ZnAg3 (Pmmm)

This crystal was built from MgAg3 (Pmmm) by replacing Mg by Zn.

Method
Our DFT code relaxed the cell in r2SCAN, with our DFT code's soft PAW datasets, plane waves to 500 eV, Gaussian smearing of 0.1 eV. A copy was also relaxed with PBEsol (our DFT code).

Computing times, on virtual CPUs of a shared AMD EPYC server
Method | k-points | One run
r2SCAN (our DFT code) | 12×9×6 | 42 s on 1 CPU
PBEsol (our DFT code) | 12×9×6 | 23 s on 1 CPU
LAK (VASP) | 12×9×6 | not given
OFR2 (VASP) | 12×9×6 | not given
HSE06 (our DFT code) | 10×7×5 | 51 s on 2 CPUs
HISS (our DFT code) | 10×7×5 | 56 s on 2 CPUs
One run is the wall time to compute the 4-atom cell from scratch, at fixed geometry with those k-points, plus any analysis of its bands, orbitals and charges, which differs between methods.

The plasma energy is the unscreened one, from the bands' slopes on the Fermi surface, which was sampled on a fine grid of its own, and not on the k-mesh. It is not the plasmon's energy, which is shifted by transitions between bands. Among metals that have been measured, Drude fits to optical data mostly come within 10% of such values for simple and noble metals. They are up to about 40% lower for transition metals and their compounds, and lower still for strongly correlated ones. The mean over directions is a root mean square. The resistivity is only the part that phonons cause in a perfect, ordered crystal, by the Boltzmann equation with harmonic phonons and no thermal expansion. In tests, half of 74 compounds measured 1.1 to 2 times r2SCAN's value, or 1.2 to 2.1 times PBEsol's, in part from their defects. A quarter measured more, carbides often several times as much, and a few about a third less than was computed. The mean over directions is the inverse of the mean conductivity, and is near a polycrystal's value.

Structure
The crystal is orthorhombic (Pmmm). Its primitive cell in extended XYZ format, in Å:
4
Lattice="2.857 0 0 0 4.0428 0 0 0 5.7108" pbc="T T T"
Zn 0 0 0
Ag 0 0 2.855
Ag 1.428 2.021 1.386
Ag 1.428 2.021 4.325

Properties
Property | Method and value
Formation energy (eV/atom) | r2SCAN gives −0.003, PBEsol gives −0.026
Volume per atom (Å³) | r2SCAN gives 16.49, PBEsol gives 16.00
Resistivity from phonons at 300 K (mean over directions), in μΩ cm | r2SCAN gives 4.05, PBEsol gives 3.76
Drude plasma energy (mean over directions), in eV | r2SCAN gives 9.03, PBEsol gives 8.86

It has no band gap in r2SCAN. It has none in HSE06 or HISS either.

Stability
At 0 K, r2SCAN finds no imaginary vibration in a supercell of 96 atoms.